Relaxed structures: Ru3NiAl6

Films of Ru3NiAl6 with (010) faces were cut to different thicknesses. Each has the bulk's composition, and bare surfaces. Indices refer to the conventional cell of the ordered crystal (Amm2). On the tetragonal axes of the simpler crystal in which Ni and Ru aren't told apart, (010) is of the type {110}. The in-plane lattice was held at the bulk's, and all atoms relaxed.

The (010) surface of Ru3NiAl6 (Amm2), 4.3 Å film, relaxed in r2SCAN:
20
Lattice="14.2998 0 0 0 4.3156 0 0 0 15.1575" pbc="T T F"
Al 4.287 0 6.36
Al 9.988 0 6.44
Al 7.18 0 6.505
Al 2.799 2.158 6.454
Ru 5.615 2.158 6.507
Ru 8.712 2.158 6.471
Al 11.514 2.158 6.482
Ru 1.499 0 6.559
Ni 12.755 0 6.737
Al 0.001 2.158 6.656
Ni 5.605 0 8.42
Al 7.151 2.158 8.501
Ru 8.649 0 8.599
Al 0.03 0 8.652
Al 2.838 0 8.718
Ru 1.562 2.158 8.687
Al 4.364 2.158 8.676
Al 9.949 2.158 8.703
Ru 12.765 2.158 8.65
Al 11.437 0 8.797

The (010) surface of Ru3NiAl6 (Amm2), 4.3 Å film, relaxed in PBEsol:
20
Lattice="14.2642 0 0 0 4.3152 0 0 0 15.1575" pbc="T T F"
Al 4.279 0 6.37
Al 9.947 0 6.408
Al 2.797 2.158 6.446
Al 7.154 0 6.494
Ru 8.681 2.158 6.482
Al 11.47 2.158 6.461
Ru 1.503 0 6.574
Al 0.016 2.158 6.62
Ru 5.609 2.158 6.553
Ni 12.733 0 6.722
Ni 5.601 0 8.435
Al 7.148 2.158 8.538
Ru 8.635 0 8.584
Ru 12.741 2.158 8.605
Al 0.022 0 8.664
Al 2.815 0 8.749
Ru 1.549 2.158 8.675
Al 4.337 2.158 8.697
Al 9.929 2.158 8.711
Al 11.411 0 8.788

The (010) surface of Ru3NiAl6 (Amm2), 6.5 Å film, relaxed in r2SCAN:
30
Lattice="14.2998 0 0 0 4.3156 0 0 0 17.3151" pbc="T T F"
Al 4.35 0 6.387
Al 9.945 0 6.364
Al 2.823 2.158 6.419
Al 11.505 2.158 6.414
Ru 1.458 0 6.542
Ru 8.639 2.158 6.542
Al 7.15 0 6.574
Ru 5.661 2.158 6.608
Al 14.28 2.158 6.562
Ni 12.815 0 6.688
Al 0.024 0 8.658
Al 2.752 0 8.658
Ni 5.613 0 8.658
Ru 8.709 0 8.658
Al 11.485 0 8.658
Ru 1.549 2.158 8.658
Al 4.381 2.158 8.658
Al 7.172 2.158 8.658
Al 9.947 2.158 8.658
Ru 12.763 2.158 8.658
Ni 12.815 0 10.627
Al 7.15 0 10.741
Ru 5.661 2.158 10.707
Ru 1.458 0 10.773
Ru 8.639 2.158 10.773
Al 14.28 2.158 10.754
Al 4.35 0 10.928
Al 2.823 2.158 10.896
Al 11.505 2.158 10.901
Al 9.945 0 10.951

The (010) surface of Ru3NiAl6 (Amm2), 6.5 Å film, relaxed in PBEsol:
30
Lattice="14.2642 0 0 0 4.3152 0 0 0 17.3151" pbc="T T F"
Al 9.903 0 6.348
Al 4.345 0 6.365
Al 2.814 2.158 6.4
Al 11.474 2.158 6.411
Ru 1.455 0 6.556
Al 7.129 0 6.563
Ru 5.652 2.158 6.615
Ru 8.608 2.158 6.555
Al 14.257 2.158 6.56
Ni 12.796 0 6.695
Al 0.024 0 8.658
Al 2.757 0 8.658
Ni 5.582 0 8.658
Ru 8.693 0 8.658
Al 11.45 0 8.658
Ru 1.558 2.158 8.658
Al 4.361 2.158 8.658
Al 7.149 2.158 8.658
Al 9.924 2.158 8.658
Ru 12.731 2.158 8.658
Ni 12.796 0 10.62
Ru 5.652 2.158 10.7
Ru 1.455 0 10.759
Al 7.129 0 10.752
Ru 8.608 2.158 10.76
Al 14.257 2.158 10.755
Al 2.814 2.158 10.915
Al 11.474 2.158 10.904
Al 4.345 0 10.95
Al 9.903 0 10.967

The (010) surface of Ru3NiAl6 (Amm2), 8.6 Å film, relaxed in r2SCAN:
40
Lattice="14.2998 0 0 0 4.3156 0 0 0 19.4726" pbc="T T F"
Al 4.346 0 6.386
Al 9.97 0 6.377
Al 2.79 2.158 6.403
Al 11.528 2.158 6.425
Ru 1.43 0 6.53
Al 7.172 0 6.542
Ru 8.666 2.158 6.526
Ru 5.669 2.158 6.624
Al 14.265 2.158 6.551
Ni 12.812 0 6.732
Al 2.716 0 8.602
Al 4.359 2.158 8.64
Al 7.194 2.158 8.647
Al 9.941 2.158 8.636
Al 0.017 0 8.686
Ni 5.653 0 8.661
Ru 8.684 0 8.665
Al 11.502 0 8.697
Ru 1.508 2.158 8.671
Ru 12.778 2.158 8.723
Ru 1.534 0 10.807
Al 4.352 0 10.776
Al 7.167 0 10.787
Ni 12.803 0 10.812
Al 0.044 2.158 10.825
Al 2.791 2.158 10.837
Ru 5.628 2.158 10.75
Ru 8.658 2.158 10.802
Al 11.509 2.158 10.832
Al 9.866 0 10.871
Ni 5.662 0 12.74
Ru 12.819 2.158 12.849
Al 0.022 0 12.931
Ru 8.58 0 12.943
Ru 1.517 2.158 12.947
Al 7.115 2.158 12.921
Al 4.378 2.158 13.047
Al 2.82 0 13.096
Al 11.495 0 13.086
Al 9.94 2.158 13.07

The (010) surface of Ru3NiAl6 (Amm2), 8.6 Å film, relaxed in PBEsol:
40
Lattice="14.2642 0 0 0 4.3152 0 0 0 19.4726" pbc="T T F"
Al 9.915 0 6.344
Al 4.346 0 6.375
Al 2.782 2.158 6.389
Al 11.494 2.158 6.412
Ru 1.426 0 6.549
Al 7.144 0 6.525
Ru 8.626 2.158 6.54
Al 14.242 2.158 6.534
Ru 5.664 2.158 6.637
Ni 12.806 0 6.724
Al 2.718 0 8.612
Al 9.917 2.158 8.634
Al 0.017 0 8.702
Ni 5.629 0 8.67
Ru 8.667 0 8.659
Al 11.473 0 8.677
Ru 1.511 2.158 8.672
Al 4.352 2.158 8.65
Al 7.169 2.158 8.669
Ru 12.745 2.158 8.7
Ru 1.535 0 10.813
Al 4.341 0 10.795
Al 7.149 0 10.77
Ni 12.761 0 10.802
Al 0.037 2.158 10.804
Al 2.785 2.158 10.839
Ru 5.612 2.158 10.773
Ru 8.643 2.158 10.801
Al 11.484 2.158 10.822
Al 9.85 0 10.861
Ni 5.673 0 12.748
Ru 12.796 2.158 12.835
Al 0.012 0 12.948
Ru 8.558 0 12.924
Ru 1.494 2.158 12.932
Al 7.11 2.158 12.938
Al 2.783 0 13.129
Al 11.478 0 13.097
Al 4.362 2.158 13.061
Al 9.914 2.158 13.083
